Relaxed structures: NbTe4

In NbTe4, one Nb atom in 6 was replaced by Sn, Pb or Bi. All runs used one cell of 30 atoms, in which the atoms and the lattice relaxed.

NbTe4 (C2/c), relaxed in PBEsol:
{"group": "C2/c", "cell": {"a": 9.181, "b": 9.201, "c": 6.781, "beta": 90.03}, "sites": [["Nb", "4e", 0, 0.0001, 0.75], ["Te", "8f", 0.0906, 0.2346, 0.0002], ["Te", "8f", 0.2347, 0.0905, 0.5001]]}

Sn substituting for Nb in NbTe4 (C2/c), 1 in 6, relaxed in PBEsol:
{"group": "C2", "cell": {"a": 16.061, "b": 9.161, "c": 12.02, "beta": 94.73}, "sites": [["Nb", "2b", 0, 0.4138, 0.5], ["Nb", "4c", 0.1549, 0.4169, 0.3457], ["Nb", "4c", 0.1865, 0.9221, 0.8048], ["Sn", "2a", 0, 0.9003, 0], ["Te", "4c", 0.0102, 0.5043, 0.729], ["Te", "4c", 0.0144, 0.8193, 0.7487], ["Te", "4c", 0.0449, 0.1767, 0.3618], ["Te", "4c", 0.0643, 0.1447, 0.8436], ["Te", "4c", 0.1109, 0.6552, 0.4787], ["Te", "4c", 0.1388, 0.6847, 0.9495], ["Te", "4c", 0.1543, 0.3353, 0.1101], ["Te", "4c", 0.1666, 0.3239, 0.5729], ["Te", "4c", 0.1761, 0.0076, 0.5816], ["Te", "4c", 0.1856, 0.0201, 0.0412], ["Te", "4c", 0.2007, 0.6544, 0.2018], ["Te", "4c", 0.2308, 0.6776, 0.6811]]}

Pb substituting for Nb in NbTe4 (C2/c), 1 in 6, relaxed in PBEsol:
{"group": "C2", "cell": {"a": 16.037, "b": 9.137, "c": 12.369, "beta": 95.87}, "sites": [["Nb", "2b", 0, 0.4115, 0.5], ["Nb", "4c", 0.1533, 0.4131, 0.3501], ["Nb", "4c", 0.1886, 0.9226, 0.7985], ["Pb", "2a", 0, 0.9102, 0], ["Te", "4c", 0.0134, 0.5036, 0.722], ["Te", "4c", 0.015, 0.82, 0.7479], ["Te", "4c", 0.0427, 0.1737, 0.364], ["Te", "4c", 0.07, 0.1502, 0.8366], ["Te", "4c", 0.1109, 0.6527, 0.4771], ["Te", "4c", 0.1432, 0.6855, 0.9328], ["Te", "4c", 0.1496, 0.3449, 0.1171], ["Te", "4c", 0.1682, 0.32, 0.5714], ["Te", "4c", 0.1756, 0.004, 0.5799], ["Te", "4c", 0.1909, 0.643, 0.2034], ["Te", "4c", 0.1919, 0.0282, 0.0309], ["Te", "4c", 0.2311, 0.6776, 0.6766]]}

Bi substituting for Nb in NbTe4 (C2/c), 1 in 6, relaxed in PBEsol:
{"group": "C2", "cell": {"a": 16.604, "b": 9.217, "c": 11.605, "beta": 94.07}, "sites": [["Bi", "2a", 0, 0.9035, 0], ["Nb", "2b", 0, 0.4152, 0.5], ["Nb", "4c", 0.1539, 0.4179, 0.3422], ["Nb", "4c", 0.1861, 0.9198, 0.8107], ["Te", "4c", 0.0048, 0.5054, 0.7367], ["Te", "4c", 0.019, 0.8197, 0.7418], ["Te", "4c", 0.0463, 0.1792, 0.3589], ["Te", "4c", 0.0671, 0.1512, 0.8418], ["Te", "4c", 0.1096, 0.6542, 0.4802], ["Te", "4c", 0.1318, 0.6791, 0.9613], ["Te", "4c", 0.1611, 0.3268, 0.5756], ["Te", "4c", 0.1616, 0.3285, 0.1012], ["Te", "4c", 0.1779, 0.0147, 0.057], ["Te", "4c", 0.1821, 0.0091, 0.5817], ["Te", "4c", 0.2077, 0.6542, 0.1967], ["Te", "4c", 0.2317, 0.6808, 0.6822]]}
